Relaxed structures: Cd3Hg3S2Se4

In Cd3Hg3S2Se4, one Se atom in 12 (site 2 of 4) was replaced by P, Cl or Br. All runs used one cell of 36 atoms, in which the atoms and the lattice relaxed.

P substituting for Se (site 2 of 4) in Cd3Hg3S2Se4 (P3m1), 1 in 12, spin-polarized, relaxed in r2SCAN (VASP):
{"group": "P31m", "cell": {"a": 7.414, "c": 21.074}, "sites": [["Cd", "1a", 0, 0, 0.5061], ["Cd", "2b", "1/3", "2/3", 0.5046], ["Cd", "3c", 0, 0.3338, 0.9932], ["Cd", "3c", 0, 0.3345, 0.6628], ["Hg", "1a", 0, 0, 0.1634], ["Hg", "1a", 0, 0, 0.8333], ["Hg", "2b", "1/3", "2/3", 0.1645], ["Hg", "2b", "1/3", "2/3", 0.8344], ["Hg", "3c", 0, 0.3047, 0.3398], ["P", "1a", 0, 0, 0.3851], ["S", "3c", 0, 0.333, 0.8721], ["S", "3c", 0, 0.3353, 0.5419], ["Se", "1a", 0, 0, 0.0369], ["Se", "1a", 0, 0, 0.7063], ["Se", "2b", "1/3", "2/3", 0.0376], ["Se", "2b", "1/3", "2/3", 0.3771], ["Se", "2b", "1/3", "2/3", 0.7073], ["Se", "3c", 0, 0.3333, 0.2111]]}

P substituting for Se (site 2 of 4) in Cd3Hg3S2Se4 (P3m1), 1 in 12, spin-polarized, relaxed in PBEsol (VASP):
{"group": "P31m", "cell": {"a": 7.355, "c": 20.904}, "sites": [["Cd", "1a", 0, 0, 0.5057], ["Cd", "2b", "1/3", "2/3", 0.5049], ["Cd", "3c", 0, 0.3337, 0.993], ["Cd", "3c", 0, 0.3343, 0.6626], ["Hg", "1a", 0, 0, 0.1637], ["Hg", "1a", 0, 0, 0.8338], ["Hg", "2b", "1/3", "2/3", 0.1646], ["Hg", "2b", "1/3", "2/3", 0.8346], ["Hg", "3c", 0, 0.307, 0.3399], ["P", "1a", 0, 0, 0.3846], ["S", "3c", 0, 0.3331, 0.872], ["S", "3c", 0, 0.3348, 0.5416], ["Se", "1a", 0, 0, 0.037], ["Se", "1a", 0, 0, 0.7065], ["Se", "2b", "1/3", "2/3", 0.0376], ["Se", "2b", "1/3", "2/3", 0.3772], ["Se", "2b", "1/3", "2/3", 0.7073], ["Se", "3c", 0, 0.3333, 0.2113]]}

Cl substituting for Se (site 2 of 4) in Cd3Hg3S2Se4 (P3m1), 1 in 12, relaxed in r2SCAN (VASP):
{"group": "P31m", "cell": {"a": 7.47, "c": 21.18}, "sites": [["Cd", "1a", 0, 0, 0.5094], ["Cd", "2b", "1/3", "2/3", 0.5152], ["Cd", "3c", 0, 0.3307, 0.6663], ["Cd", "3c", 0, 0.3348, 0.9907], ["Cl", "1a", 0, 0, 0.3865], ["Hg", "1a", 0, 0, 0.1591], ["Hg", "1a", 0, 0, 0.8378], ["Hg", "2b", "1/3", "2/3", 0.1608], ["Hg", "2b", "1/3", "2/3", 0.8352], ["Hg", "3c", 0, 0.3743, 0.3301], ["S", "3c", 0, 0.33, 0.5442], ["S", "3c", 0, 0.3343, 0.8703], ["Se", "1a", 0, 0, 0.0339], ["Se", "1a", 0, 0, 0.709], ["Se", "2b", "1/3", "2/3", 0.0349], ["Se", "2b", "1/3", "2/3", 0.3875], ["Se", "2b", "1/3", "2/3", 0.7066], ["Se", "3c", 0, 0.3315, 0.2082]]}

Cl substituting for Se (site 2 of 4) in Cd3Hg3S2Se4 (P3m1), 1 in 12, relaxed in PBEsol (VASP):
{"group": "P31m", "cell": {"a": 7.407, "c": 20.999}, "sites": [["Cd", "1a", 0, 0, 0.5097], ["Cd", "2b", "1/3", "2/3", 0.5147], ["Cd", "3c", 0, 0.3309, 0.6659], ["Cd", "3c", 0, 0.335, 0.9907], ["Cl", "1a", 0, 0, 0.3857], ["Hg", "1a", 0, 0, 0.1591], ["Hg", "1a", 0, 0, 0.8378], ["Hg", "2b", "1/3", "2/3", 0.1613], ["Hg", "2b", "1/3", "2/3", 0.8354], ["Hg", "3c", 0, 0.3683, 0.3308], ["S", "3c", 0, 0.3302, 0.5438], ["S", "3c", 0, 0.3342, 0.8702], ["Se", "1a", 0, 0, 0.0339], ["Se", "1a", 0, 0, 0.7091], ["Se", "2b", "1/3", "2/3", 0.0352], ["Se", "2b", "1/3", "2/3", 0.387], ["Se", "2b", "1/3", "2/3", 0.7068], ["Se", "3c", 0, 0.3311, 0.2081]]}

Br substituting for Se (site 2 of 4) in Cd3Hg3S2Se4 (P3m1), 1 in 12, relaxed in r2SCAN (VASP) (doubtful: two programs disagree under PBEsol):
{"group": "P31m", "cell": {"a": 7.482, "c": 21.213}, "sites": [["Br", "1a", 0, 0, 0.384], ["Cd", "1a", 0, 0, 0.5135], ["Cd", "2b", "1/3", "2/3", 0.5154], ["Cd", "3c", 0, 0.3319, 0.9906], ["Cd", "3c", 0, 0.3324, 0.6672], ["Hg", "1a", 0, 0, 0.1618], ["Hg", "1a", 0, 0, 0.8369], ["Hg", "2b", "1/3", "2/3", 0.1586], ["Hg", "2b", "1/3", "2/3", 0.8364], ["Hg", "3c", 0, 0.3832, 0.3286], ["S", "3c", 0, 0.3316, 0.5451], ["S", "3c", 0, 0.3333, 0.8703], ["Se", "1a", 0, 0, 0.0356], ["Se", "1a", 0, 0, 0.7083], ["Se", "2b", "1/3", "2/3", 0.0333], ["Se", "2b", "1/3", "2/3", 0.3875], ["Se", "2b", "1/3", "2/3", 0.7076], ["Se", "3c", 0, 0.3349, 0.2072]]}

Br substituting for Se (site 2 of 4) in Cd3Hg3S2Se4 (P3m1), 1 in 12, relaxed in PBEsol (VASP) (doubtful: two programs disagree under PBEsol):
{"group": "P31m", "cell": {"a": 7.424, "c": 21.007}, "sites": [["Br", "1a", 0, 0, 0.3831], ["Cd", "1a", 0, 0, 0.5141], ["Cd", "2b", "1/3", "2/3", 0.5149], ["Cd", "3c", 0, 0.3323, 0.9908], ["Cd", "3c", 0, 0.3326, 0.6668], ["Hg", "1a", 0, 0, 0.1619], ["Hg", "1a", 0, 0, 0.8371], ["Hg", "2b", "1/3", "2/3", 0.1595], ["Hg", "2b", "1/3", "2/3", 0.8367], ["Hg", "3c", 0, 0.3755, 0.3293], ["S", "3c", 0, 0.3319, 0.5446], ["S", "3c", 0, 0.3333, 0.8703], ["Se", "1a", 0, 0, 0.0357], ["Se", "1a", 0, 0, 0.7084], ["Se", "2b", "1/3", "2/3", 0.0339], ["Se", "2b", "1/3", "2/3", 0.3867], ["Se", "2b", "1/3", "2/3", 0.7079], ["Se", "3c", 0, 0.3343, 0.2068]]}
